Relaxed structures: HfZrTi2S4Se4

In HfZrTi2S4Se4, every Ti atom was replaced by V, Mo or Sn. Each began in the structure of HfZrTi2S4Se4, and the atoms and the lattice relaxed within its symmetry.

HfZrTi2S4Se4 (C2/m), relaxed in rev-vdW-DF2 (VASP):
{"group": "C2/m", "cell": {"a": 24.367, "b": 3.576, "c": 6.188, "beta": 104.71}, "sites": [["Hf", "2d", 0, 0.5, 0.5], ["S", "4i", 0.1927, 0.5, 0.026], ["S", "4i", 0.1927, 0, 0.526], ["Se", "4i", 0.0706, 0, 0.7348], ["Se", "4i", 0.071, 0.5, 0.2399], ["Ti", "4i", 0.2499, 0.5, 0.7502], ["Zr", "2a", 0, 0, 0]]}

HfZrSn2S4Se4 (C2/m), relaxed in rev-vdW-DF2 (VASP):
{"group": "C2/m", "cell": {"a": 24.768, "b": 3.722, "c": 6.441, "beta": 105.05}, "sites": [["Hf", "2d", 0, 0.5, 0.5], ["S", "4i", 0.1884, 0, 0.5218], ["S", "4i", 0.1884, 0.5, 0.022], ["Se", "4i", 0.0668, 0, 0.7308], ["Se", "4i", 0.0671, 0.5, 0.2362], ["Sn", "4i", 0.25, 0.5, 0.75], ["Zr", "2a", 0, 0, 0]]}

HfZrSn2S4Se4 (C2/m), held on the lattice of HfZrTi2S4Se4, relaxed in rev-vdW-DF2 (VASP):
{"group": "C2/m", "cell": {"a": 24.367, "b": 3.576, "c": 6.188, "beta": 104.71}, "sites": [["Hf", "2d", 0, 0.5, 0.5], ["S", "4i", 0.1857, 0.5, 0.0192], ["S", "4i", 0.1858, 0, 0.5193], ["Se", "4i", 0.0702, 0, 0.7346], ["Se", "4i", 0.0706, 0.5, 0.2397], ["Sn", "4i", 0.25, 0, 0.25], ["Zr", "2a", 0, 0, 0]]}
